Crystal record: Sr2Ca3Bi2O2 (P-4m2)

Sr2Ca3Bi2O2 was modelled from Sr5Bi2O2 (P4/mmm) by replacing 60% of the Sr by Ca in an ordered pattern.

The geometry is from r2SCAN (VASP, 520 eV cutoff) under symmetry constraints. Single-point runs followed with the hybrid HSE06 (VASP). Values from PBEsol (VASP) follow a separate relaxation.

Computing times, on virtual CPUs of a shared Intel Xeon server
Method | k-points | One run
r2SCAN (VASP) | 5×5×3 | 3.7 min on 1 CPU
PBEsol (VASP) | 5×5×3 | 92 s on 1 CPU
MS0 (VASP) | 5×5×3 | 3.4 min on 2 CPUs
SCAN (VASP) | 5×5×3 | 6.5 min on 1 CPU
r2SCAN50 (VASP) | 3×3×1 | 1.8 min on 4 CPUs
HSE06 (VASP) | 3×3×1 | 77 s on 4 CPUs
One run is the wall time to compute the 9-atom cell from scratch, at fixed geometry with those k-points, plus any analysis of its bands, orbitals and charges, which differs between methods.

Spin-orbit coupling is left out of the properties listed below, though the crystal holds Bi.

The crystal is tetragonal (P-4m2). Its primitive cell in JSON:
{"lattice_angstrom": [[4.9374, 0.0, 0.0], [0.0, 4.9374, 0.0], [0.0, 0.0, 9.6976]], "species": ["O", "O", "Ca", "Ca", "Ca", "Sr", "Sr", "Bi", "Bi"], "fractional": [[0.0, 0.0, 0.2325], [0.0, 0.0, 0.7675], [0.0, 0.0, 0.0], [0.0, 0.5, 0.2714], [0.5, 0.0, 0.7286], [0.0, 0.5, 0.7219], [0.5, 0.0, 0.2781], [0.5, 0.5, 0.0], [0.5, 0.5, 0.5]]}

Band gap (eV): r2SCAN gives 1.05, HSE06 gives 1.34, PBEsol gives 0.60
Formation energy (eV/atom): r2SCAN gives −1.974, PBEsol gives −1.807
Volume per atom (Å³): r2SCAN gives 26.27, PBEsol gives 25.56
Bulk modulus (GPa): r2SCAN gives 51, PBEsol gives 50

In r2SCAN the gap is direct; the valence edge is mainly Bi p; the conduction edge is mainly Ca d and Sr d. r2SCAN50 typically makes a semiconductor's gap 2.2 eV too wide. The hybrid r2SCAN50 in the program VASP disagrees on the band gap, giving 3.54 eV.

At 0 K, PBEsol finds no imaginary vibration at the zone centre. Its r2SCAN energy of mixing from Sr5Bi2O2 and Ca5Bi2O2 in the P4/mmm structure is +12 meV/atom.